Computed properties of KNa2Bi (Pmmn)

This crystal was modelled from RbNa2Bi (Fm-3m) by relaxing it anew from a structure of space group Pmmn, then replacing Rb by K.

Method
VASP relaxed the cell in PBEsol, with PBE PAW potentials (Na_pv, K_sv, Bi_d), a 450 eV cutoff, Gaussian smearing of 0.1 eV. That geometry also served for the hybrid HSE12s (VASP). A copy was also relaxed with the machine-learned potential PET-MAD-S 1.6 and r2SCAN (VASP).

Computing times, on virtual CPUs of a shared Intel Xeon server
Method | k-points | One run
PBEsol (VASP) | 7×5×5 | 3.6 min on 1 CPU
r2SCAN (VASP) | 7×5×5 | 3.5 min on 2 CPUs
HSE06 (VASP) | 8×6×6 | 24 min on 16 CPUs
HSE12s (VASP) | 4×3×3 | 3.7 min on 16 CPUs
PET-MAD-S 1.6 | n/a | under 1 s on 1 CPU
One run is the wall time to compute the 8-atom cell from scratch, at fixed geometry with those k-points, plus any analysis of its bands, orbitals and charges, which differs between methods. HSE06 (VASP) takes its exact exchange from every second k-point along each axis.

Spin-orbit coupling is left out of the properties listed below, though the crystal holds Bi. HSE12s is a refit of the screened hybrid HSE06, with more exact exchange of half the range.

Structure
The crystal is orthorhombic (Pmmn). Its primitive cell in POSCAR format:
KNa2Bi
1.0
5.4772 0 0
0 7.151 0
0 0 7.0344
Na K Bi
4 2 2
Direct
0 0.7699 0.6301
0.5 0.7301 0.3699
0 0.2301 0.6301
0.5 0.2699 0.3699
0 0 0.0928
0.5 0.5 0.9072
0 0.5 0.2623
0.5 0 0.7377

Properties
Property | Method and value
Band gap (eV) | PBEsol gives 0.00, HSE12s gives 0.32, r2SCAN gives 0.30
Formation energy (eV/atom) | PBEsol gives −0.377, PET-MAD-S 1.6 gives −0.506, r2SCAN gives −0.505
Volume per atom (Å³) | PBEsol gives 34.44, PET-MAD-S 1.6 gives 35.21, r2SCAN gives 35.22
Bulk modulus (GPa) | PET-MAD-S 1.6 gives 13
Harmonic-mean electron mass (m_e) | r2SCAN gives 0.063
Highest TO phonon at Γ (cm⁻¹) | PBEsol gives 178, PET-MAD-S 1.6 gives 181

It has no band gap in PBEsol.

Stability
At 0 K, PBEsol finds almost no stiffness against one strain.